Relaxed structures: PdNi4In

In PdNi4In, one In atom in 4 was replaced by Cd or Sn. All runs used one cell of 24 atoms, in which the atoms and the lattice relaxed.

PdNi4In (F-43m), relaxed in r2SCAN+rVV10:
{"group": "F-43m", "cell": {"a": 6.687}, "sites": [["In", "4d", 0.25, 0.25, 0.75], ["Ni", "16e", 0.1254, 0.1254, 0.3746], ["Pd", "4a", 0, 0, 0]]}

Cd substituting for In in PdNi4In (F-43m), 1 in 4, relaxed in r2SCAN:
{"group": "P-43m", "cell": {"a": 6.711}, "sites": [["Cd", "1b", 0.5, 0.5, 0.5], ["In", "3d", 0, 0, 0.5], ["Ni", "4e", 0.1246, 0.1246, 0.1246], ["Ni", "12i", 0.1241, 0.3751, 0.3751], ["Pd", "4e", 0.2504, 0.2504, 0.7496]]}

Cd substituting for In in PdNi4In (F-43m), 1 in 4, relaxed in PBEsol:
{"group": "P-43m", "cell": {"a": 6.686}, "sites": [["Cd", "1b", 0.5, 0.5, 0.5], ["In", "3d", 0, 0, 0.5], ["Ni", "4e", 0.1247, 0.1247, 0.1247], ["Ni", "12i", 0.1243, 0.3752, 0.3752], ["Pd", "4e", 0.2504, 0.2504, 0.7496]]}

Cd substituting for In in PdNi4In (F-43m), 1 in 4, relaxed in r2SCAN+rVV10:
{"group": "P-43m", "cell": {"a": 6.684}, "sites": [["Cd", "1b", 0.5, 0.5, 0.5], ["In", "3d", 0, 0, 0.5], ["Ni", "4e", 0.1246, 0.1246, 0.1246], ["Ni", "12i", 0.1242, 0.3752, 0.3752], ["Pd", "4e", 0.2504, 0.2504, 0.7496]]}

Cd substituting for In in PdNi4In (F-43m), 1 in 4, relaxed in HSE06:
{"group": "P-43m", "cell": {"a": 6.718}, "sites": [["Cd", "1b", 0.5, 0.5, 0.5], ["In", "3d", 0, 0, 0.5], ["Ni", "4e", 0.1246, 0.1246, 0.1246], ["Ni", "12i", 0.1237, 0.375, 0.375], ["Pd", "4e", 0.2501, 0.2501, 0.7499]]}

Sn substituting for In in PdNi4In (F-43m), 1 in 4, relaxed in r2SCAN:
{"group": "P-43m", "cell": {"a": 6.714}, "sites": [["In", "3d", 0, 0, 0.5], ["Ni", "4e", 0.1247, 0.1247, 0.1247], ["Ni", "12i", 0.1257, 0.3759, 0.3759], ["Pd", "4e", 0.2487, 0.2487, 0.7513], ["Sn", "1b", 0.5, 0.5, 0.5]]}

Sn substituting for In in PdNi4In (F-43m), 1 in 4, relaxed in PBEsol:
{"group": "P-43m", "cell": {"a": 6.69}, "sites": [["In", "3d", 0, 0, 0.5], ["Ni", "4e", 0.1247, 0.1247, 0.1247], ["Ni", "12i", 0.1257, 0.3759, 0.3759], ["Pd", "4e", 0.2488, 0.2488, 0.7512], ["Sn", "1b", 0.5, 0.5, 0.5]]}

Sn substituting for In in PdNi4In (F-43m), 1 in 4, relaxed in r2SCAN+rVV10:
{"group": "P-43m", "cell": {"a": 6.687}, "sites": [["In", "3d", 0, 0, 0.5], ["Ni", "4e", 0.1246, 0.1246, 0.1246], ["Ni", "12i", 0.1257, 0.3759, 0.3759], ["Pd", "4e", 0.2487, 0.2487, 0.7513], ["Sn", "1b", 0.5, 0.5, 0.5]]}

Sn substituting for In in PdNi4In (F-43m), 1 in 4, relaxed in HSE06:
{"group": "P-43m", "cell": {"a": 6.717}, "sites": [["In", "3d", 0, 0, 0.5], ["Ni", "4e", 0.1246, 0.1246, 0.1246], ["Ni", "12i", 0.1256, 0.3759, 0.3759], ["Pd", "4e", 0.2495, 0.2495, 0.7505], ["Sn", "1b", 0.5, 0.5, 0.5]]}
